Relaxed structures: PrScSb

In PrScSb, every Pr atom was replaced by Y or La. Each began in the structure of PrScSb, and the atoms and the lattice relaxed within its symmetry.

PrScSb (I4/mmm), spin-polarized, relaxed in r2SCAN (VASP):
{"group": "I4/mmm", "cell": {"a": 4.492, "c": 16.966}, "sites": [["Pr", "4e", 0, 0, 0.1763], ["Sb", "4e", 0, 0, 0.3768], ["Sc", "4c", 0, 0.5, 0]]}

YScSb (I4/mmm), relaxed in N12 (VASP):
{"group": "I4/mmm", "cell": {"a": 4.266, "c": 16.094}, "sites": [["Sb", "4e", 0, 0, 0.3705], ["Sc", "4c", 0, 0.5, 0], ["Y", "4e", 0, 0, 0.1767]]}

YScSb (I4/mmm), relaxed in r2SCAN (VASP):
{"group": "I4/mmm", "cell": {"a": 4.354, "c": 16.322}, "sites": [["Sb", "4e", 0, 0, 0.3694], ["Sc", "4c", 0, 0.5, 0], ["Y", "4e", 0, 0, 0.1764]]}

LaScSb (I4/mmm), relaxed in PBEsol (our DFT code):
{"group": "I4/mmm", "cell": {"a": 4.483, "c": 16.508}, "sites": [["La", "4e", 0, 0, 0.174], ["Sb", "4e", 0, 0, 0.3767], ["Sc", "4c", 0, 0.5, 0]]}

LaScSb (I4/mmm), relaxed in N12 (VASP):
{"group": "I4/mmm", "cell": {"a": 4.467, "c": 16.499}, "sites": [["La", "4e", 0, 0, 0.1736], ["Sb", "4e", 0, 0, 0.3777], ["Sc", "4c", 0, 0.5, 0]]}
